Relaxed structures: VB

A uniaxial stress strained VB along [100]. Positive strain is tensile. The atoms and the rest of the lattice relaxed, so that the only stress is the imposed one.

VB (Cmcm), relaxed in SCAN+rVV10 (VASP):
{"group": "Cmcm", "cell": {"a": 3.024, "b": 7.991, "c": 2.95}, "sites": [["B", "4c", 0, 0.4376, 0.75], ["V", "4c", 0, 0.1484, 0.75]]}

VB (Cmcm), -0.75% uniaxial strain along [100], relaxed in r2SCAN (VASP):
{"group": "Cmcm", "cell": {"a": 3.011, "b": 8.021, "c": 2.964}, "sites": [["B", "4c", 0, 0.4374, 0.75], ["V", "4c", 0, 0.1479, 0.75]]}

VB (Cmcm), -0.75% uniaxial strain along [100], relaxed in PBEsol (GPAW):
{"group": "Cmcm", "cell": {"a": 3.001, "b": 7.998, "c": 2.958}, "sites": [["B", "4c", 0, 0.4375, 0.75], ["V", "4c", 0, 0.1479, 0.75]]}

VB (Cmcm), -0.75% uniaxial strain along [100], relaxed in SCAN+rVV10 (VASP):
{"group": "Cmcm", "cell": {"a": 3.002, "b": 8.002, "c": 2.955}, "sites": [["B", "4c", 0, 0.4376, 0.75], ["V", "4c", 0, 0.1484, 0.75]]}

VB (Cmcm), -1.5% uniaxial strain along [100], relaxed in r2SCAN (VASP):
{"group": "Cmcm", "cell": {"a": 2.988, "b": 8.031, "c": 2.969}, "sites": [["B", "4c", 0, 0.4376, 0.75], ["V", "4c", 0, 0.1482, 0.75]]}

VB (Cmcm), -1.5% uniaxial strain along [100], relaxed in PBEsol (GPAW):
{"group": "Cmcm", "cell": {"a": 2.979, "b": 8.009, "c": 2.963}, "sites": [["B", "4c", 0, 0.4376, 0.75], ["V", "4c", 0, 0.1482, 0.75]]}

VB (Cmcm), -1.5% uniaxial strain along [100], relaxed in SCAN+rVV10 (VASP):
{"group": "Cmcm", "cell": {"a": 2.979, "b": 8.013, "c": 2.96}, "sites": [["B", "4c", 0, 0.4378, 0.75], ["V", "4c", 0, 0.1488, 0.75]]}

VB (Cmcm), -2.25% uniaxial strain along [100], relaxed in r2SCAN (VASP):
{"group": "Cmcm", "cell": {"a": 2.965, "b": 8.042, "c": 2.975}, "sites": [["B", "4c", 0, 0.4377, 0.25], ["V", "4c", 0, 0.1484, 0.25]]}

VB (Cmcm), -2.25% uniaxial strain along [100], relaxed in PBEsol (GPAW):
{"group": "Cmcm", "cell": {"a": 2.956, "b": 8.02, "c": 2.969}, "sites": [["B", "4c", 0, 0.4378, 0.25], ["V", "4c", 0, 0.1484, 0.25]]}

VB (Cmcm), -2.25% uniaxial strain along [100], relaxed in SCAN+rVV10 (VASP):
{"group": "Cmcm", "cell": {"a": 2.956, "b": 8.022, "c": 2.965}, "sites": [["B", "4c", 0, 0.4379, 0.25], ["V", "4c", 0, 0.1489, 0.25]]}

VB (Cmcm), -2.25% uniaxial strain along [100], other dimensions held, relaxed in r2SCAN (VASP):
{"group": "Cmcm", "cell": {"a": 2.965, "b": 8.011, "c": 2.959}, "sites": [["B", "4c", 0, 0.4376, 0.75], ["V", "4c", 0, 0.1484, 0.75]]}

VB (Cmcm), -2.25% uniaxial strain along [100], other dimensions held, relaxed in PBEsol (GPAW):
{"group": "Cmcm", "cell": {"a": 2.956, "b": 7.988, "c": 2.953}, "sites": [["B", "4c", 0, 0.4376, 0.75], ["V", "4c", 0, 0.1484, 0.75]]}

VB (Cmcm), -2.25% uniaxial strain along [100], other dimensions held, relaxed in SCAN+rVV10 (VASP):
{"group": "Cmcm", "cell": {"a": 2.956, "b": 7.991, "c": 2.95}, "sites": [["B", "4c", 0, 0.4378, 0.75], ["V", "4c", 0, 0.1489, 0.75]]}
